Relaxed structures: DyTaO4

In DyTaO4, a fraction x of the Ta atoms was replaced by Nb. Every composition used one cell of 12 atoms with 2 of these sites, and the atoms and the lattice relaxed.

DyNbO4 (P2/c), spin-polarized, relaxed in PBEsol:
{"group": "P2/c", "cell": {"a": 5.1, "b": 5.404, "c": 5.293, "beta": 96.3}, "sites": [["Dy", "2e", 0, 0.2391, 0.75], ["Nb", "2f", 0.5, 0.3004, 0.25], ["O", "4g", 0.2519, 0.0784, 0.0985], ["O", "4g", 0.2642, 0.442, 0.4821]]}
